Relaxed structures: InGaPSb

A uniaxial stress strained InGaPSb along [0001]. Positive strain is tensile. Indices refer to the conventional cell of the ordered crystal (R3m). The atoms and the rest of the lattice relaxed, so that the only stress is the imposed one.

InGaPSb (R3m), -0.8% uniaxial strain along [0001], relaxed in PBE (VASP):
{"group": "R3m", "cell": {"a": 4.294, "c": 21.275}, "sites": [["Ga", "3a", 0, 0, 0.4927], ["In", "3a", 0, 0, 0.0092], ["P", "3a", 0, 0, 0.1295], ["Sb", "3a", 0, 0, 0.6187]]}

InGaPSb (R3m), -1.6% uniaxial strain along [0001], relaxed in PBE (VASP):
{"group": "R3m", "cell": {"a": 4.304, "c": 21.103}, "sites": [["Ga", "3a", 0, 0, 0.4925], ["In", "3a", 0, 0, 0.0089], ["P", "3a", 0, 0, 0.1298], ["Sb", "3a", 0, 0, 0.6189]]}

InGaPSb (R3m), -2.4% uniaxial strain along [0001], relaxed in PBE (VASP):
{"group": "R3m", "cell": {"a": 4.313, "c": 20.932}, "sites": [["Ga", "3a", 0, 0, 0.5078], ["In", "3a", 0, 0, 0.9914], ["P", "3a", 0, 0, 0.8699], ["Sb", "3a", 0, 0, 0.3809]]}

InGaPSb (R3m), -2.4% uniaxial strain along [0001], other dimensions held, relaxed in PBE (VASP):
{"group": "R3m", "cell": {"a": 4.285, "c": 20.932}, "sites": [["Ga", "3a", 0, 0, 0.4922], ["In", "3a", 0, 0, 0.0089], ["P", "3a", 0, 0, 0.1301], ["Sb", "3a", 0, 0, 0.6188]]}
